Rb3OsO4 (I4/mmm)

The starting structure is a calculated one from the Alexandria database (agm002364143).

The geometry is from PBEsol (VASP, 520 eV cutoff) under symmetry constraints. Values from the machine-learned potential MACE-MPA-0 and r2SCAN (VASP) follow a separate relaxation.

Computing times, on virtual CPUs of a shared AMD EPYC server
Method | k-points | One run
PBEsol (VASP) | 8×8×8 | 3.3 min on 2 CPUs
SCAN+rVV10 (VASP) | 8×8×8 | 7.4 min on 2 CPUs
r2SCAN (VASP) | 8×8×8 | 1.8 min on 12 CPUs
MACE-MPA-0 | n/a | under 1 s on 1 CPU
One run is the wall time to compute the 8-atom cell from scratch, at fixed geometry with those k-points, plus any analysis of its bands, orbitals and charges, which differs between methods.

PBEsol often misses the gap of magnetic compounds like this one. The density of states is a broadened average over interpolated bands, and can be 20% or more from the value at the Fermi level itself. Bulk Rb3OsO4 was computed with parallel spins. At its relaxed geometry under PBEsol, the lower of two antiparallel starts ends within 15 meV per magnetic atom, so the true order is left open. A review of the runs doubts the density of states, as the average over energy may be far from the value at the Fermi level itself, and can even change the other way.

data_Rb3OsO4
_symmetry_space_group_name_H-M 'I4/mmm'
_symmetry_Int_Tables_number 139
_cell_length_a 6.527
_cell_length_b 6.527
_cell_length_c 7.397
_cell_angle_alpha 90
_cell_angle_beta 90
_cell_angle_gamma 90
loop_
_atom_site_label
_atom_site_fract_x
_atom_site_fract_y
_atom_site_fract_z
O1 0.3 0.3 0
Rb1 0 0 0
Rb2 0 0.5 0.25
Os1 0 0 0.5

Formation energy (eV/atom): PBEsol gives −1.366, MACE-MPA-0 gives −1.484, r2SCAN gives −1.486
Spin moment per atom (μB): PBEsol gives 0.13, r2SCAN gives 0.13
Volume per atom (Å³): PBEsol gives 19.70, MACE-MPA-0 gives 20.56, r2SCAN gives 20.03
Bulk modulus (GPa): MACE-MPA-0 gives 34
Density of states at E_F (states/eV per atom): PBEsol gives 0.67, r2SCAN gives 0.67

It has no band gap in PBEsol, and the states at the Fermi level are mainly Os d and O p. The hybrid HSE06 in the program VASP has no result, as it failed a test of convergence.

At 0 K, MACE-MPA-0 finds a vibration that is very soft or unstable.